Crystal record: Ga6BP6Sb (R3m)

This crystal was modelled from Ga6AlAs6Sb (R3m; itself made from GaAs by substitution) by replacing As by P, then replacing Al by B.

Method
r2SCAN: meta-GGA DFT (VASP), gave the structure
PBEsol: plane-wave DFT (VASP), relaxed for itself
PET-OMat-S: machine-learned potential, relaxed for itself

Computing times, on virtual CPUs of a shared AMD EPYC server
Method | k-points | One run
r2SCAN (VASP) | 9×9×9 | 4.5 min on 12 CPUs
PBEsol (VASP) | 9×9×9 | 2 min on 12 CPUs
PET-OMat-S | n/a | under 1 s on 1 CPU
One run is the wall time to compute the 14-atom cell from scratch, at fixed geometry with those k-points, plus any analysis of its bands, orbitals and charges, which differs between methods.

The formation energy's elemental references include orthorhombic P. The density of states is a broadened average over interpolated bands, and can be 20% or more from the value at the Fermi level itself.

Structure
The crystal is trigonal (R3m). Its primitive cell in POSCAR format:
Ga6BP6Sb
1.0
0.3341 -3.3074 -1.9192
-0.3341 3.3074 -1.9192
21.8596 3.3218 1.9192
B Ga P Sb
1 6 6 1
Direct
0.7114 0.8557 0.5672
0.9897 0.9948 0.9845
0.562 0.281 0.843
0.1336 0.5668 0.7004
0.2951 0.1475 0.4426
0.8667 0.4333 0.3
0.4381 0.7191 0.1572
0.9195 0.9598 0.8793
0.4911 0.2455 0.7366
0.0626 0.5313 0.5939
0.6524 0.8262 0.4786
0.2239 0.1119 0.3358
0.7953 0.3977 0.193
0.3586 0.6793 0.0379

Properties
Property | Method and value
Formation energy (eV/atom) | r2SCAN gives −0.296, PBEsol gives −0.199, PET-OMat-S gives −0.212
Volume per atom (Å³) | r2SCAN gives 20.13, PBEsol gives 19.90, PET-OMat-S gives 20.61
Bulk modulus (GPa) | PET-OMat-S gives 73
Density of states within 0.4 eV of E_F (states/eV per atom) | r2SCAN gives 0.08, PBEsol gives 0.10

It has no band gap in r2SCAN.

Stability
At 0 K, PET-OMat-S finds no imaginary vibration in a supercell of 56 atoms.